Relaxed structures: TiCrI6

Sheets with different numbers of (0001) layers were taken from layered TiCrI6, stacked as in the bulk. Each sheet stands free in vacuum, and its atoms and in-plane lattice relaxed.

A sheet of TiCrI6 (R3), 1 layer, spin-polarized, relaxed in PBE+D3(BJ):
8
Lattice="6.9055 0 0 -3.4528 5.9803 0 0 0 16.1622" pbc="T T F"
I 1.051 2.02 6.491
I -2.229 4.06 6.491
I 1.178 5.881 6.491
Ti 0 0 8.081
Cr 0 3.987 8.081
I -1.051 2.02 9.67
I 2.229 4.06 9.67
I -1.178 5.881 9.67

A sheet of TiCrI6 (R3), 2 layers, spin-polarized, relaxed in PBE+D3(BJ):
16
Lattice="6.8975 0 0 -3.4487 5.9734 0 0 0 22.6787" pbc="T T F"
I 1.053 2.019 6.481
I -2.227 4.052 6.481
I 1.173 5.876 6.481
Ti 0 0 8.081
Cr 0 3.982 8.069
I -1.066 2.015 9.652
I 2.236 4.043 9.652
I -1.171 5.889 9.652
I 4.513 0.033 13.024
I 1.221 2.049 13.024
I 4.612 3.892 13.024
Cr 3.449 1.991 14.612
Ti 0 3.982 14.591
I 2.41 0.025 16.2
I 5.671 2.074 16.2
I 2.266 3.874 16.2

A sheet of TiCrI6 (R3), 3 layers, spin-polarized, relaxed in PBE+D3(BJ):
24
Lattice="6.8854 0 0 -3.4427 5.9629 0 0 0 29.1952" pbc="T T F"
I 1.058 2.015 6.499
I -2.226 4.039 6.499
I 1.169 5.871 6.499
Ti 0 0 8.1
Cr 0 3.975 8.087
I -1.069 2.012 9.67
I 2.235 4.031 9.67
I -1.166 5.883 9.67
I 4.519 0.03 13.019
I 1.209 2.034 13.019
I 4.6 3.899 13.019
Cr 3.443 1.988 14.6
Ti 0 3.975 14.592
I 2.378 0.019 16.177
I 5.68 2.05 16.177
I 2.271 3.894 16.177
I 4.651 0.046 19.526
I 1.157 1.912 19.526
I 4.52 4.005 19.526
Cr 0 0 21.109
Ti 3.443 1.988 21.089
I 2.228 0.069 22.694
I 5.711 1.895 22.694
I 2.388 3.999 22.694
